Relaxed structures: Ga4AlAs2Sb3

Biaxial strain was applied to Ga4AlAs2Sb3 in the (100) plane. Positive strain is tensile. Indices refer to the conventional cell of the ordered crystal (Imm2). The atoms and the rest of the lattice relaxed, so that the only stress is the imposed one.

Ga4AlAs2Sb3 (Imm2), relaxed in HSE06 (VASP):
{"group": "Imm2", "cell": {"a": 4.215, "b": 21.034, "c": 5.953}, "sites": [["Al", "2b", 0, 0.5, 0.9842], ["As", "4d", 0, 0.4028, 0.7492], ["Ga", "4d", 0, 0.1004, 0.0193], ["Ga", "4d", 0, 0.3071, 0.9882], ["Sb", "2a", 0, 0, 0.7517], ["Sb", "4d", 0, 0.2003, 0.7504]]}

Ga4AlAs2Sb3 (Imm2), relaxed in PBEsol (VASP):
{"group": "Imm2", "cell": {"a": 4.208, "b": 20.977, "c": 5.933}, "sites": [["Al", "2b", 0, 0.5, 0.9843], ["As", "4d", 0, 0.4026, 0.7483], ["Ga", "4d", 0, 0.1008, 0.0195], ["Ga", "4d", 0, 0.3072, 0.9882], ["Sb", "2a", 0, 0, 0.7533], ["Sb", "4d", 0, 0.2005, 0.7502]]}

Ga4AlAs2Sb3 (Imm2), -2% biaxial strain in the (100) plane, relaxed in HSE06 (VASP):
{"group": "Imm2", "cell": {"a": 4.264, "b": 20.615, "c": 5.834}, "sites": [["Al", "2b", 0, 0.5, 0.0135], ["As", "4d", 0, 0.403, 0.2536], ["Ga", "4d", 0, 0.1006, 0.9782], ["Ga", "4d", 0, 0.3075, 0.0094], ["Sb", "2a", 0, 0, 0.2507], ["Sb", "4d", 0, 0.2005, 0.2517]]}

Ga4AlAs2Sb3 (Imm2), -2% biaxial strain in the (100) plane, relaxed in PBEsol (VASP):
{"group": "Imm2", "cell": {"a": 4.264, "b": 20.558, "c": 5.814}, "sites": [["Al", "2b", 0, 0.5, 0.9869], ["As", "4d", 0, 0.4029, 0.745], ["Ga", "4d", 0, 0.1009, 0.0223], ["Ga", "4d", 0, 0.3077, 0.9909], ["Sb", "2a", 0, 0, 0.7507], ["Sb", "4d", 0, 0.2008, 0.7479]]}

Ga4AlAs2Sb3 (Imm2), -2% biaxial strain in the (100) plane, relaxed in r2SCAN (VASP):
{"group": "Imm2", "cell": {"a": 4.268, "b": 20.607, "c": 5.83}, "sites": [["Al", "2b", 0, 0.5, 0.9863], ["As", "4d", 0, 0.4029, 0.7464], ["Ga", "4d", 0, 0.1007, 0.0222], ["Ga", "4d", 0, 0.3074, 0.9904], ["Sb", "2a", 0, 0, 0.75], ["Sb", "4d", 0, 0.2005, 0.748]]}

Ga4AlAs2Sb3 (Imm2), -1% biaxial strain in the (100) plane, relaxed in HSE06 (VASP):
{"group": "Imm2", "cell": {"a": 4.238, "b": 20.825, "c": 5.894}, "sites": [["Al", "2b", 0, 0.5, 0.9853], ["As", "4d", 0, 0.4029, 0.7479], ["Ga", "4d", 0, 0.1005, 0.0204], ["Ga", "4d", 0, 0.3073, 0.9893], ["Sb", "2a", 0, 0, 0.7506], ["Sb", "4d", 0, 0.2004, 0.7495]]}

Ga4AlAs2Sb3 (Imm2), -1% biaxial strain in the (100) plane, relaxed in PBEsol (VASP):
{"group": "Imm2", "cell": {"a": 4.235, "b": 20.768, "c": 5.873}, "sites": [["Al", "2b", 0, 0.5, 0.9856], ["As", "4d", 0, 0.4027, 0.7469], ["Ga", "4d", 0, 0.1008, 0.0209], ["Ga", "4d", 0, 0.3074, 0.9894], ["Sb", "2a", 0, 0, 0.7521], ["Sb", "4d", 0, 0.2006, 0.749]]}

Ga4AlAs2Sb3 (Imm2), -1% biaxial strain in the (100) plane, relaxed in r2SCAN (VASP):
{"group": "Imm2", "cell": {"a": 4.241, "b": 20.817, "c": 5.889}, "sites": [["Al", "2b", 0, 0.5, 0.015], ["As", "4d", 0, 0.4029, 0.2522], ["Ga", "4d", 0, 0.1005, 0.9792], ["Ga", "4d", 0, 0.3073, 0.0109], ["Sb", "2a", 0, 0, 0.2489], ["Sb", "4d", 0, 0.2004, 0.2507]]}

Ga4AlAs2Sb3 (Imm2), +1% biaxial strain in the (100) plane, relaxed in HSE06 (VASP):
{"group": "Imm2", "cell": {"a": 4.195, "b": 21.246, "c": 6.013}, "sites": [["Al", "2b", 0, 0.5, 0.0167], ["As", "4d", 0, 0.4028, 0.2497], ["Ga", "4d", 0, 0.1004, 0.9818], ["Ga", "4d", 0, 0.307, 0.0127], ["Sb", "2a", 0, 0, 0.2474], ["Sb", "4d", 0, 0.2002, 0.2488]]}

Ga4AlAs2Sb3 (Imm2), +1% biaxial strain in the (100) plane, relaxed in PBEsol (VASP):
{"group": "Imm2", "cell": {"a": 4.185, "b": 21.187, "c": 5.992}, "sites": [["Al", "2b", 0, 0.5, 0.9832], ["As", "4d", 0, 0.4025, 0.7496], ["Ga", "4d", 0, 0.1006, 0.0185], ["Ga", "4d", 0, 0.3071, 0.987], ["Sb", "2a", 0, 0, 0.7542], ["Sb", "4d", 0, 0.2004, 0.7512]]}

Ga4AlAs2Sb3 (Imm2), +1% biaxial strain in the (100) plane, relaxed in r2SCAN (VASP):
{"group": "Imm2", "cell": {"a": 4.195, "b": 21.238, "c": 6.008}, "sites": [["Al", "2b", 0, 0.5, 0.017], ["As", "4d", 0, 0.4027, 0.2497], ["Ga", "4d", 0, 0.1005, 0.9816], ["Ga", "4d", 0, 0.3071, 0.0129], ["Sb", "2a", 0, 0, 0.2467], ["Sb", "4d", 0, 0.2003, 0.249]]}

Ga4AlAs2Sb3 (Imm2), +2% biaxial strain in the (100) plane, relaxed in HSE06 (VASP):
{"group": "Imm2", "cell": {"a": 4.175, "b": 21.456, "c": 6.073}, "sites": [["Al", "2b", 0, 0.5, 0.9825], ["As", "4d", 0, 0.4027, 0.7513], ["Ga", "4d", 0, 0.1003, 0.0173], ["Ga", "4d", 0, 0.3069, 0.9865], ["Sb", "2a", 0, 0, 0.7533], ["Sb", "4d", 0, 0.2002, 0.752]]}

Ga4AlAs2Sb3 (Imm2), +2% biaxial strain in the (100) plane, relaxed in PBEsol (VASP):
{"group": "Imm2", "cell": {"a": 4.164, "b": 21.397, "c": 6.051}, "sites": [["Al", "2b", 0, 0.5, 0.9823], ["As", "4d", 0, 0.4025, 0.7507], ["Ga", "4d", 0, 0.1005, 0.0175], ["Ga", "4d", 0, 0.3069, 0.9861], ["Sb", "2a", 0, 0, 0.755], ["Sb", "4d", 0, 0.2003, 0.752]]}

Ga4AlAs2Sb3 (Imm2), +2% biaxial strain in the (100) plane, relaxed in r2SCAN (VASP):
{"group": "Imm2", "cell": {"a": 4.176, "b": 21.448, "c": 6.068}, "sites": [["Al", "2b", 0, 0.5, 0.0176], ["As", "4d", 0, 0.4027, 0.2486], ["Ga", "4d", 0, 0.1004, 0.9824], ["Ga", "4d", 0, 0.307, 0.014], ["Sb", "2a", 0, 0, 0.2458], ["Sb", "4d", 0, 0.2002, 0.2483]]}

Ga4AlAs2Sb3 (Imm2), +2% biaxial strain in the (100) plane, other dimensions held, relaxed in HSE06 (VASP):
{"group": "Imm2", "cell": {"a": 4.215, "b": 21.456, "c": 6.073}, "sites": [["Al", "2b", 0, 0.5, 0.9831], ["As", "4d", 0, 0.4027, 0.7508], ["Ga", "4d", 0, 0.1002, 0.0178], ["Ga", "4d", 0, 0.3069, 0.9872], ["Sb", "2a", 0, 0, 0.7525], ["Sb", "4d", 0, 0.2002, 0.7514]]}

Ga4AlAs2Sb3 (Imm2), +2% biaxial strain in the (100) plane, other dimensions held, relaxed in PBEsol (VASP):
{"group": "Imm2", "cell": {"a": 4.208, "b": 21.397, "c": 6.051}, "sites": [["Al", "2b", 0, 0.5, 0.983], ["As", "4d", 0, 0.4025, 0.7502], ["Ga", "4d", 0, 0.1005, 0.0181], ["Ga", "4d", 0, 0.3069, 0.9869], ["Sb", "2a", 0, 0, 0.7541], ["Sb", "4d", 0, 0.2003, 0.7513]]}

Ga4AlAs2Sb3 (Imm2), +2% biaxial strain in the (100) plane, other dimensions held, relaxed in r2SCAN (VASP):
{"group": "Imm2", "cell": {"a": 4.218, "b": 21.448, "c": 6.068}, "sites": [["Al", "2b", 0, 0.5, 0.9831], ["As", "4d", 0, 0.4027, 0.7509], ["Ga", "4d", 0, 0.1004, 0.0181], ["Ga", "4d", 0, 0.307, 0.9868], ["Sb", "2a", 0, 0, 0.7534], ["Sb", "4d", 0, 0.2002, 0.751]]}
